Crystal record: In2Ga4PAs5 (P3m1)

The starting structure is that of GaAs (P6_3mc), with 1/6 of the As replaced by P and 1/3 of the Ga replaced by In in one ordered arrangement.

Method
The geometry is from r2SCAN (our DFT code, 500 eV cutoff) under symmetry constraints. Values from the hybrid HSE06 (VASP) and PBEsol (our DFT code) follow a separate relaxation.

Computing times, on virtual CPUs of a shared AMD EPYC server
Method | k-points | One run
r2SCAN (our DFT code) | 7×7×1 | 63 s on 1 CPU
r2SCAN (VASP) | 7×7×1 | not given
PBEsol (our DFT code) | 7×7×1 | 26 s on 1 CPU
r2SCAN+D3(BJ) (VASP) | 7×7×1 | not given
B3LYP (our DFT code) | 4×4×1 | 1.9 min on 1 CPU
HSE06 (VASP) | 4×4×1 | not given
One run is the wall time to compute the 12-atom cell from scratch, at fixed geometry with those k-points, plus any analysis of its bands, orbitals and charges, which differs between methods. Semilocal runs correct the energies, forces and stresses of B3LYP (our DFT code) and HSE06 (VASP) for a coarse k-mesh, and a single run's time leaves them out.

The formation energy's elemental references include orthorhombic P. The HSE06 k-mesh is coarse, which can put its gap about 0.05 eV off.

Structure
The crystal is trigonal (P3m1). Its primitive cell in POSCAR format:
In2Ga4PAs5
1.0
0 2.0364 -3.5272
0 2.0364 3.5272
20.2027 0 0
P Ga As In
1 4 5 2
Direct
0 0 0.2879
0 0 0.1707
0.6667 0.3333 0.666
0 0 0.504
0 0 0.8278
0.6667 0.3333 0.1308
0.6667 0.3333 0.4642
0 0 0.6261
0.6667 0.3333 0.7882
0 0 0.949
0.6667 0.3333 0.3333
0.6667 0.3333 0.0001

Properties
Property | Method and value
Band gap (eV) | r2SCAN gives 0.41, HSE06 gives 0.79, PBEsol gives 0.00
Formation energy (eV/atom) | r2SCAN gives −0.403, HSE06 gives −0.406, PBEsol gives −0.250
Volume per atom (Å³) | r2SCAN gives 24.19, HSE06 gives 24.35, PBEsol gives 24.03
Bulk modulus (GPa) | PBEsol gives 64

In r2SCAN the gap is direct; the valence edge is mainly As p; the conduction edge is mainly Ga s and As s. GAM in the program VASP disagrees on the volume per atom, giving 26.11 Å³.

Stability
At 0 K, r2SCAN finds no imaginary vibration at the zone centre.